Relaxed structures: KNaCdTe2

In KNaCdTe2, every Te atom was replaced by S or Se. Each began in the structure of KNaCdTe2, and the atoms and the lattice relaxed within its symmetry.

KNaCdTe2 (I-4m2), relaxed in r2SCAN+D3(BJ) (our DFT code):
{"group": "I-4m2", "cell": {"a": 4.654, "c": 15.172}, "sites": [["Cd", "2c", 0, 0.5, 0.25], ["K", "2a", 0, 0, 0], ["Na", "2d", 0, 0.5, 0.75], ["Te", "4e", 0, 0, 0.3682]]}

KNaCdTe2 (I-4m2), relaxed in SCAN+rVV10 (VASP):
{"group": "I-4m2", "cell": {"a": 4.659, "c": 15.174}, "sites": [["Cd", "2c", 0, 0.5, 0.25], ["K", "2a", 0, 0, 0], ["Na", "2d", 0, 0.5, 0.75], ["Te", "4e", 0, 0, 0.368]]}

KNaCdTe2 (I-4m2), relaxed in LDA (SIESTA):
{"group": "I-4m2", "cell": {"a": 4.534, "c": 14.714}, "sites": [["Cd", "2c", 0, 0.5, 0.25], ["K", "2a", 0, 0, 0], ["Na", "2d", 0, 0.5, 0.75], ["Te", "4e", 0, 0, 0.3729]]}

KNaCdS2 (I-4m2), unstable to distortion according to a learned potential, relaxed in PBEsol (VASP):
{"group": "I-4m2", "cell": {"a": 4.295, "c": 13.492}, "sites": [["Cd", "2c", 0, 0.5, 0.25], ["K", "2a", 0, 0, 0], ["Na", "2d", 0, 0.5, 0.75], ["S", "4e", 0, 0, 0.362]]}

KNaCdS2 (I-4m2), unstable to distortion according to a learned potential, relaxed in r2SCAN+D3(BJ) (our DFT code):
{"group": "I-4m2", "cell": {"a": 4.283, "c": 13.518}, "sites": [["Cd", "2c", 0, 0.5, 0.25], ["K", "2a", 0, 0, 0], ["Na", "2d", 0, 0.5, 0.75], ["S", "4e", 0, 0, 0.3619]]}

KNaCdS2 (I-4m2), unstable to distortion according to a learned potential, relaxed in SCAN+rVV10 (VASP):
{"group": "I-4m2", "cell": {"a": 4.286, "c": 13.534}, "sites": [["Cd", "2c", 0, 0.5, 0.25], ["K", "2a", 0, 0, 0], ["Na", "2d", 0, 0.5, 0.75], ["S", "4e", 0, 0, 0.3617]]}

KNaCdS2 (I-4m2), unstable to distortion according to a learned potential, relaxed in LDA (SIESTA):
{"group": "I-4m2", "cell": {"a": 4.198, "c": 13.126}, "sites": [["Cd", "2c", 0, 0.5, 0.25], ["K", "2a", 0, 0, 0], ["Na", "2d", 0, 0.5, 0.75], ["S", "4e", 0, 0, 0.3671]]}

KNaCdSe2 (I-4m2), unstable to distortion according to a learned potential, relaxed in PBEsol (VASP):
{"group": "I-4m2", "cell": {"a": 4.429, "c": 13.993}, "sites": [["Cd", "2c", 0, 0.5, 0.25], ["K", "2a", 0, 0, 0], ["Na", "2d", 0, 0.5, 0.75], ["Se", "4e", 0, 0, 0.3662]]}

KNaCdSe2 (I-4m2), unstable to distortion according to a learned potential, relaxed in r2SCAN+D3(BJ) (our DFT code):
{"group": "I-4m2", "cell": {"a": 4.413, "c": 14.063}, "sites": [["Cd", "2c", 0, 0.5, 0.25], ["K", "2a", 0, 0, 0], ["Na", "2d", 0, 0.5, 0.75], ["Se", "4e", 0, 0, 0.3656]]}

KNaCdSe2 (I-4m2), unstable to distortion according to a learned potential, relaxed in SCAN+rVV10 (VASP):
{"group": "I-4m2", "cell": {"a": 4.417, "c": 14.047}, "sites": [["Cd", "2c", 0, 0.5, 0.25], ["K", "2a", 0, 0, 0], ["Na", "2d", 0, 0.5, 0.75], ["Se", "4e", 0, 0, 0.3657]]}

KNaCdSe2 (I-4m2), unstable to distortion according to a learned potential, relaxed in LDA (SIESTA):
{"group": "I-4m2", "cell": {"a": 4.324, "c": 13.642}, "sites": [["Cd", "2c", 0, 0.5, 0.25], ["K", "2a", 0, 0, 0], ["Na", "2d", 0, 0.5, 0.75], ["Se", "4e", 0, 0, 0.3708]]}

KNaCdSe2 (I-4m2), held on the lattice of KNaCdTe2, relaxed in r2SCAN (our DFT code):
{"group": "I-4m2", "cell": {"a": 4.708, "c": 15.362}, "sites": [["Cd", "2c", 0, 0.5, 0.25], ["K", "2a", 0, 0, 0], ["Na", "2d", 0, 0.5, 0.75], ["Se", "4e", 0, 0, 0.3504]]}

KNaCdSe2 (I-4m2), held on the lattice of KNaCdTe2, relaxed in PBEsol (VASP):
{"group": "I-4m2", "cell": {"a": 4.66, "c": 15.021}, "sites": [["Cd", "2c", 0, 0.5, 0.25], ["K", "2a", 0, 0, 0], ["Na", "2d", 0, 0.5, 0.75], ["Se", "4e", 0, 0, 0.3535]]}

KNaCdSe2 (I-4m2), held on the lattice of KNaCdTe2, relaxed in r2SCAN+D3(BJ) (our DFT code):
{"group": "I-4m2", "cell": {"a": 4.654, "c": 15.173}, "sites": [["Cd", "2c", 0, 0.5, 0.25], ["K", "2a", 0, 0, 0], ["Na", "2d", 0, 0.5, 0.75], ["Se", "4e", 0, 0, 0.3529]]}

KNaCdSe2 (I-4m2), held on the lattice of KNaCdTe2, relaxed in SCAN+rVV10 (VASP):
{"group": "I-4m2", "cell": {"a": 4.659, "c": 15.173}, "sites": [["Cd", "2c", 0, 0.5, 0.25], ["K", "2a", 0, 0, 0], ["Na", "2d", 0, 0.5, 0.75], ["Se", "4e", 0, 0, 0.3528]]}

KNaCdSe2 (I-4m2), held on the lattice of KNaCdTe2, relaxed in LDA (SIESTA):
{"group": "I-4m2", "cell": {"a": 4.536, "c": 14.71}, "sites": [["Cd", "2c", 0, 0.5, 0.25], ["K", "2a", 0, 0, 0], ["Na", "2d", 0, 0.5, 0.75], ["Se", "4e", 0, 0, 0.3584]]}
